Y2SeS2 (C2/m)

Y2SeS2 was derived from Y2Se3 (C2/m) by replacing 66.7% of the Se by S in an ordered pattern.

Method
r2SCAN: meta-GGA DFT (our DFT code), gave the structure
HSE06: hybrid DFT (our DFT code), at the r2SCAN geometry
PBEsol: plane-wave DFT (our DFT code), relaxed for itself
PET-OMat-S: machine-learned potential, relaxed for itself

Computing times, on virtual CPUs of a shared AMD EPYC server
Method | k-points | One run
r2SCAN (our DFT code) | 5×5×4 | 68 s on 1 CPU
PBEsol (our DFT code) | 5×5×4 | 45 s on 1 CPU
r2SCAN+D3(BJ) (our DFT code) | 5×5×4 | 38 s on 1 CPU
TASK (VASP) | 5×5×4 | not given
DD-PBE0 (VASP) | 3×3×2 | not given
HSE06 (our DFT code) | 3×3×2 | 48 s on 1 CPU
PET-OMat-S | n/a | under 1 s on 1 CPU
One run is the wall time to compute the 10-atom cell from scratch, at fixed geometry with those k-points, plus any analysis of its bands, orbitals and charges, which differs between methods. One run of DD-PBE0 (VASP) leaves out the run for its permittivity.

The formation energy's elemental references include the S8 molecule.

Structure
data_Y2SeS2
_symmetry_space_group_name_H-M 'C2/m'
_symmetry_Int_Tables_number 12
_cell_length_a 7
_cell_length_b 11.937
_cell_length_c 6.93
_cell_angle_alpha 90
_cell_angle_beta 111.49
_cell_angle_gamma 90
loop_
_atom_site_label
_atom_site_fract_x
_atom_site_fract_y
_atom_site_fract_z
Se1 0.25 0 0.7434
S1 0.2581 0.1598 0.2306
Y1 0 0 0
Y2 0 0.5 0.5
Y3 0 0.3276 0

Y has 4 S at 2.71 to 2.78 and 2 Se at 2.84 to 2.92 Å.

Properties
Property | r2SCAN | HSE06 | PBEsol | PET-OMat-S
Band gap (eV) | 1.68 | 2.15 | 1.09 | n/a
Formation energy (eV/atom) | −2.356 | n/a | −2.061 | −2.041
Volume per atom (Å³) | 26.94 | n/a | 25.92 | 27.02
Mean static permittivity | 15.0 | n/a | 16.7 | n/a
Bulk modulus (GPa) | n/a | n/a | 49 | 47
Harmonic-mean electron mass (m_e) | 0.442 | n/a | 0.387 | n/a
Harmonic-mean hole mass (m_e) | 0.58 | n/a | 0.50 | n/a

In r2SCAN the gap is indirect; the valence edge is mainly Se p and S p; the conduction edge is mainly Y d.

Stability
At 0 K, r2SCAN finds no imaginary vibration at the zone centre.